Relaxed structures: Na2YAuCl6

Hydrostatic pressure was applied to Na2YAuCl6. The atoms and the lattice relaxed at each pressure.

Na2YAuCl6 (Fm-3m), unstable to distortion according to a learned potential, relaxed in optB88-vdW (CP2K):
{"group": "Fm-3m", "cell": {"a": 10.573}, "sites": [["Au", "4b", 0, 0, 0.5], ["Cl", "24e", 0, 0, 0.2462], ["Na", "8c", 0.25, 0.25, 0.25], ["Y", "4a", 0, 0, 0]]}

Na2YAuCl6 (Fm-3m), at 2 GPa, relaxed in PBE (VASP):
{"group": "Fm-3m", "cell": {"a": 10.423}, "sites": [["Au", "4b", 0, 0, 0.5], ["Cl", "24e", 0, 0, 0.2474], ["Na", "8c", 0.25, 0.25, 0.25], ["Y", "4a", 0, 0, 0]]}

Na2YAuCl6 (Fm-3m), at 2 GPa, relaxed in optB88-vdW (CP2K):
{"group": "Fm-3m", "cell": {"a": 10.381}, "sites": [["Au", "4b", 0, 0, 0.5], ["Cl", "24e", 0, 0, 0.2475], ["Na", "8c", 0.25, 0.25, 0.25], ["Y", "4a", 0, 0, 0]]}

Na2YAuCl6 (Fm-3m), at 4 GPa, relaxed in PBE (VASP):
{"group": "Fm-3m", "cell": {"a": 10.261}, "sites": [["Au", "4b", 0, 0, 0.5], ["Cl", "24e", 0, 0, 0.2484], ["Na", "8c", 0.25, 0.25, 0.25], ["Y", "4a", 0, 0, 0]]}

Na2YAuCl6 (Fm-3m), at 6 GPa, relaxed in PBE (VASP):
{"group": "Fm-3m", "cell": {"a": 10.13}, "sites": [["Au", "4b", 0, 0, 0.5], ["Cl", "24e", 0, 0, 0.249], ["Na", "8c", 0.25, 0.25, 0.25], ["Y", "4a", 0, 0, 0]]}
